Relaxed structures: CaIn2SiO6

Hydrostatic pressure was applied to CaIn2SiO6. The atoms and the lattice relaxed at each pressure.

CaIn2SiO6 (Cc), relaxed in r2SCAN (VASP):
{"group": "Cc", "cell": {"a": 10.781, "b": 9.129, "c": 5.585, "beta": 107.95}, "sites": [["Ca", "4a", 0.0004, 0.1849, 0.9959], ["In", "4a", 0.0001, 0.4075, 0.4814], ["In", "4a", 0.206, 0.1067, 0.5718], ["O", "4a", 0.0984, 0.0325, 0.7839], ["O", "4a", 0.1163, 0.3935, 0.8763], ["O", "4a", 0.1324, 0.2866, 0.3707], ["O", "4a", 0.3207, 0.4964, 0.2534], ["O", "4a", 0.3536, 0.257, 0.0192], ["O", "4a", 0.3976, 0.0832, 0.583], ["Si", "4a", 0.275, 0.4104, 0.973]]}

CaIn2SiO6 (Cc), at 2 GPa, relaxed in r2SCAN (VASP):
{"group": "Cc", "cell": {"a": 10.73, "b": 9.043, "c": 5.555, "beta": 108.04}, "sites": [["Ca", "4a", 0.4995, 0.316, 0.4984], ["In", "4a", 0.0006, 0.4079, 0.4804], ["In", "4a", 0.2064, 0.1072, 0.5759], ["O", "4a", 0.0967, 0.0315, 0.784], ["O", "4a", 0.1157, 0.3922, 0.8761], ["O", "4a", 0.1353, 0.2885, 0.3711], ["O", "4a", 0.3215, 0.497, 0.2529], ["O", "4a", 0.3525, 0.2544, 0.0172], ["O", "4a", 0.3974, 0.0845, 0.5802], ["Si", "4a", 0.2749, 0.4098, 0.9725]]}

CaIn2SiO6 (Cc), at 2 GPa, relaxed in PBEsol (GPAW):
{"group": "Cc", "cell": {"a": 10.712, "b": 8.988, "c": 5.562, "beta": 108.07}, "sites": [["Ca", "4a", 0.0009, 0.1835, 0.9987], ["In", "4a", 0.2064, 0.1071, 0.5733], ["In", "4a", 0.4999, 0.092, 0.9798], ["O", "4a", 0.0962, 0.0309, 0.7803], ["O", "4a", 0.1134, 0.391, 0.8758], ["O", "4a", 0.1357, 0.29, 0.3698], ["O", "4a", 0.324, 0.4977, 0.2552], ["O", "4a", 0.3518, 0.2504, 0.0218], ["O", "4a", 0.3979, 0.0867, 0.5803], ["Si", "4a", 0.2744, 0.4087, 0.9736]]}

CaIn2SiO6 (Cc), at 4 GPa, relaxed in r2SCAN (VASP):
{"group": "Cc", "cell": {"a": 10.682, "b": 8.968, "c": 5.528, "beta": 108.13}, "sites": [["Ca", "4a", 0.4985, 0.3167, 0.5003], ["In", "4a", 0.0011, 0.4082, 0.4794], ["In", "4a", 0.2067, 0.1075, 0.5794], ["O", "4a", 0.0952, 0.0308, 0.7842], ["O", "4a", 0.1153, 0.391, 0.8759], ["O", "4a", 0.1379, 0.2902, 0.3712], ["O", "4a", 0.3223, 0.4978, 0.2524], ["O", "4a", 0.3517, 0.2521, 0.016], ["O", "4a", 0.3971, 0.0855, 0.5777], ["Si", "4a", 0.2748, 0.4093, 0.9722]]}

CaIn2SiO6 (Cc), at 4 GPa, relaxed in PBEsol (GPAW):
{"group": "Cc", "cell": {"a": 10.667, "b": 8.903, "c": 5.533, "beta": 108.16}, "sites": [["Ca", "4a", 0.5, 0.3174, 0.5008], ["In", "4a", 0.0004, 0.4082, 0.4788], ["In", "4a", 0.2069, 0.1075, 0.577], ["O", "4a", 0.0947, 0.0303, 0.7805], ["O", "4a", 0.1128, 0.3896, 0.8756], ["O", "4a", 0.1385, 0.2919, 0.37], ["O", "4a", 0.3249, 0.4988, 0.2544], ["O", "4a", 0.3505, 0.2477, 0.0207], ["O", "4a", 0.3977, 0.088, 0.5778], ["Si", "4a", 0.2741, 0.4082, 0.9731]]}

CaIn2SiO6 (Cc), at 6 GPa, relaxed in r2SCAN (VASP):
{"group": "Cc", "cell": {"a": 10.638, "b": 8.899, "c": 5.504, "beta": 108.23}, "sites": [["Ca", "4a", 0.4975, 0.3172, 0.5016], ["In", "4a", 0.0016, 0.4084, 0.4785], ["In", "4a", 0.207, 0.1076, 0.5822], ["O", "4a", 0.0938, 0.0304, 0.7842], ["O", "4a", 0.1148, 0.3899, 0.8757], ["O", "4a", 0.1402, 0.2916, 0.371], ["O", "4a", 0.3231, 0.4988, 0.2519], ["O", "4a", 0.351, 0.2501, 0.0159], ["O", "4a", 0.3968, 0.0863, 0.5755], ["Si", "4a", 0.2747, 0.4089, 0.9722]]}

CaIn2SiO6 (Cc), at 6 GPa, relaxed in PBEsol (GPAW):
{"group": "Cc", "cell": {"a": 10.622, "b": 8.828, "c": 5.507, "beta": 108.22}, "sites": [["Ca", "4a", 0.4988, 0.3182, 0.5022], ["In", "4a", 0.0009, 0.4083, 0.478], ["In", "4a", 0.2072, 0.1077, 0.5797], ["O", "4a", 0.0934, 0.03, 0.7806], ["O", "4a", 0.1123, 0.3883, 0.8753], ["O", "4a", 0.1411, 0.2936, 0.3698], ["O", "4a", 0.3258, 0.4995, 0.7533], ["O", "4a", 0.3496, 0.2455, 0.0209], ["O", "4a", 0.3975, 0.0889, 0.5759], ["Si", "4a", 0.2739, 0.4078, 0.973]]}

CaIn2SiO6 (Cc), at 8 GPa, relaxed in r2SCAN (VASP):
{"group": "Cc", "cell": {"a": 10.597, "b": 8.835, "c": 5.48, "beta": 108.31}, "sites": [["Ca", "4a", 0.4965, 0.3177, 0.5027], ["In", "4a", 0.0021, 0.4085, 0.4776], ["In", "4a", 0.2072, 0.1077, 0.5847], ["O", "4a", 0.0926, 0.0301, 0.7843], ["O", "4a", 0.1145, 0.3888, 0.8756], ["O", "4a", 0.1423, 0.2927, 0.3707], ["O", "4a", 0.3238, 0.5, 0.2513], ["O", "4a", 0.3504, 0.2482, 0.0162], ["O", "4a", 0.3965, 0.0869, 0.5734], ["Si", "4a", 0.2747, 0.4084, 0.9722]]}

CaIn2SiO6 (Cc), at 8 GPa, relaxed in PBEsol (GPAW):
{"group": "Cc", "cell": {"a": 10.579, "b": 8.754, "c": 5.483, "beta": 108.22}, "sites": [["Ca", "4a", 0.4976, 0.3189, 0.5031], ["In", "4a", 0.0014, 0.4082, 0.4774], ["In", "4a", 0.2074, 0.1078, 0.5812], ["O", "4a", 0.0923, 0.0299, 0.7802], ["O", "4a", 0.1119, 0.387, 0.8751], ["O", "4a", 0.1433, 0.2952, 0.3688], ["O", "4a", 0.3266, 0.4974, 0.7522], ["O", "4a", 0.3491, 0.2435, 0.023], ["O", "4a", 0.3973, 0.0897, 0.5744], ["Si", "4a", 0.2737, 0.4073, 0.9733]]}
